Relaxed structures: BaMgCu

One point defect at a time was put into BaMgCu: Mg vacancy; Cu vacancy. The perfect cell has 24 atoms. Its lattice was held, and the atoms relaxed.

BaMgCu (P4/nmm), relaxed in WC (SIESTA) (doubtful: it relaxed to a cell whose proportions differ from the given one's by over 8%):
{"group": "P4/nmm", "origin": 2, "cell": {"a": 4.409, "c": 8.488}, "sites": [["Ba", "2c", 0.25, 0.25, 0.3368], ["Cu", "2c", 0.25, 0.25, 0.8069], ["Mg", "2a", 0.25, 0.75, 0]]}

A neutral Mg vacancy in BaMgCu (P4/nmm), 24-atom cell, relaxed in r2SCAN (VASP):
{"group": "I-4m2", "cell": {"a": 8.719, "c": 19.15}, "sites": [["Ba", "8i", 0, 0.2481, 0.8394], ["Ba", "8i", 0, 0.2481, 0.3427], ["Cu", "8i", 0, 0.2522, 0.0833], ["Cu", "8i", 0, 0.2642, 0.5933], ["Mg", "2a", 0, 0, 0], ["Mg", "4f", 0, 0.5, 0.5009], ["Mg", "8g", 0.2399, 0.2399, 0.5]]}

A neutral Mg vacancy in BaMgCu (P4/nmm), 24-atom cell, relaxed in PBEsol (VASP):
{"group": "I-4m2", "cell": {"a": 8.676, "c": 18.061}, "sites": [["Ba", "8i", 0, 0.2475, 0.335], ["Ba", "8i", 0, 0.2479, 0.8377], ["Cu", "8i", 0, 0.2535, 0.5894], ["Cu", "8i", 0, 0.263, 0.1008], ["Mg", "2b", 0, 0, 0.5], ["Mg", "4f", 0, 0.5, 0.0018], ["Mg", "8g", 0.2376, 0.2376, 0]]}

A neutral Mg vacancy in BaMgCu (P4/nmm), 24-atom cell, relaxed in WC (SIESTA) (doubtful: it relaxed to a cell whose proportions differ from the given one's by over 8%):
{"group": "I-4m2", "cell": {"a": 8.817, "c": 16.977}, "sites": [["Ba", "8i", 0, 0.2464, 0.833], ["Ba", "8i", 0, 0.2493, 0.3318], ["Cu", "8i", 0, 0.252, 0.5956], ["Cu", "8i", 0, 0.259, 0.1027], ["Mg", "2b", 0, 0, 0.5], ["Mg", "4f", 0, 0.5, 0.0002], ["Mg", "8g", 0.2426, 0.2426, 0]]}

A neutral Cu vacancy in BaMgCu (P4/nmm), 24-atom cell, relaxed in r2SCAN (VASP):
{"group": "I4mm", "cell": {"a": 8.719, "c": 19.15}, "sites": [["Ba", "2a", 0, 0, 0.156], ["Ba", "2a", 0, 0, 0.6597], ["Ba", "4b", 0, 0.5, 0.1614], ["Ba", "8c", 0.2475, 0.2475, 0.8413], ["Cu", "2a", 0, 0, 0.9115], ["Cu", "4b", 0, 0.5, 0.415], ["Cu", "8c", 0.2496, 0.2496, 0.5852], ["Mg", "8d", 0, 0.2502, 0.9992], ["Mg", "8d", 0, 0.2528, 0.5024]]}

A neutral Cu vacancy in BaMgCu (P4/nmm), 24-atom cell, relaxed in PBEsol (VASP):
{"group": "I4mm", "cell": {"a": 8.676, "c": 18.061}, "sites": [["Ba", "2a", 0, 0, 0.16], ["Ba", "2a", 0, 0, 0.664], ["Ba", "4b", 0, 0.5, 0.1655], ["Ba", "8c", 0.2471, 0.2471, 0.8362], ["Cu", "2a", 0, 0, 0.9055], ["Cu", "4b", 0, 0.5, 0.4084], ["Cu", "8c", 0.2497, 0.2497, 0.5916], ["Mg", "8d", 0, 0.2502, 0.9992], ["Mg", "8d", 0, 0.2518, 0.5018]]}

A neutral Cu vacancy in BaMgCu (P4/nmm), 24-atom cell, relaxed in WC (SIESTA) (doubtful: it relaxed to a cell whose proportions differ from the given one's by over 8%):
{"group": "I4mm", "cell": {"a": 8.817, "c": 16.977}, "sites": [["Ba", "2a", 0, 0, 0.1639], ["Ba", "2a", 0, 0, 0.6675], ["Ba", "4b", 0, 0.5, 0.1698], ["Ba", "8c", 0.2466, 0.2466, 0.8319], ["Cu", "2a", 0, 0, 0.9017], ["Cu", "4b", 0, 0.5, 0.4032], ["Cu", "8c", 0.2497, 0.2497, 0.5959], ["Mg", "8d", 0, 0.25, 0.9994], ["Mg", "8d", 0, 0.252, 0.5012]]}
